Hexagonal Sr2Pt5Cd5 from first principles

This crystal was modelled from Sr2Pd5Cd5 (P-6m2; itself made from SrAg5 by substitution) by replacing Pd by Pt.

Method
We optimised the atoms and lattice with plane-wave PBE in VASP, keeping the symmetry. For comparison we relaxed it with the machine-learned potential PET-OMat-S.

Computing times, on virtual CPUs of a shared server
Method | k-points | One run
PBE (VASP) | 7×7×4 | 3.3 min on 2 CPUs
SCAN (VASP) | 7×7×4 | 3.9 min on 6 CPUs
PET-OMat-S | n/a | under 1 s on 1 CPU
One run is the wall time to compute the 12-atom cell from scratch, at fixed geometry with those k-points, plus any analysis of its bands, orbitals and charges, which differs between methods.

The density of states is a broadened average over interpolated bands, and can be 20% or more from the value at the Fermi level itself. The k-mesh alone can make changes of about 3% in the density of states, so its trend here is hardly resolved.

Properties
Property | Method and value
Formation energy (eV/atom) | PBE gives −0.465, PET-OMat-S gives −0.474
Volume per atom (Å³) | PBE gives 21.74, PET-OMat-S gives 21.82
Bulk modulus (GPa) | PET-OMat-S gives 81
Density of states within 0.4 eV of E_F (states/eV per atom) | PBE gives 0.41

It has no band gap in PBE.

Stability
At 0 K, PET-OMat-S finds it unstable, with imaginary vibration at the zone centre (down to 27i cm⁻¹).

Structure
{"space_group": "P-6m2 (No. 187)", "abc_angstrom": [5.703, 5.703, 9.264], "angles": [90, 90, 120], "sites": [["Sr", "2g", 0, 0, 0.1985], ["Pt", "3j", 0.0075, 0.5037, 0], ["Pt", "2h", 0.3333, 0.6667, 0.247], ["Cd", "2i", 0.6667, 0.3333, 0.2398], ["Cd", "3k", 0.0049, 0.5025, 0.5]]}